Trigonal CaNSe3 from first principles

The starting structure is that of MgPSe3 (R-3), with P replaced by N and Mg replaced by Ca.

How was it computed?
Structure relaxed by PBE+D3(BJ) in a DFT program.

Computing times, on virtual CPUs of a shared Intel Xeon (Granite Rapids) server
Method | k-points | One run
PBE+D3(BJ) | 6×6×6 | 31 s on 1 CPU
r2SCAN | 6×6×6 | 46 s on 1 CPU
One run is the wall time to compute the 10-atom cell from scratch, at fixed geometry with those k-points, plus any analysis of its bands, orbitals and charges, which differs between methods.

A machine-learned potential finds that this structure, once disturbed, distorts and gains at least 43 meV per atom. The density of states is a broadened average over interpolated bands, and can be 20% or more from the value at the Fermi level itself.

What does the calculation predict?
Formation energy (eV/atom): PBE+D3(BJ) gives −0.291
Volume per atom (Å³): PBE+D3(BJ) gives 21.96
Density of states at E_F (states/eV per atom): PBE+D3(BJ) gives 0.17

It has no band gap in PBE+D3(BJ), and the states at the Fermi level are mainly Se p and N p.

Where are the atoms?
The crystal is trigonal (R-3). Its primitive cell in fractional coordinates:
a, b, c = 7.379, 7.379, 7.379 Å; α, β, γ = 50.38°, 50.38°, 50.38°
N 0.4301 0.4301 0.4301
N 0.5699 0.5699 0.5699
Ca 0.2076 0.2076 0.2076
Ca 0.7924 0.7924 0.7924
Se 0.3093 0.7488 0.183
Se 0.183 0.3093 0.7488
Se 0.7488 0.183 0.3093
Se 0.6907 0.2512 0.817
Se 0.817 0.6907 0.2512
Se 0.2512 0.817 0.6907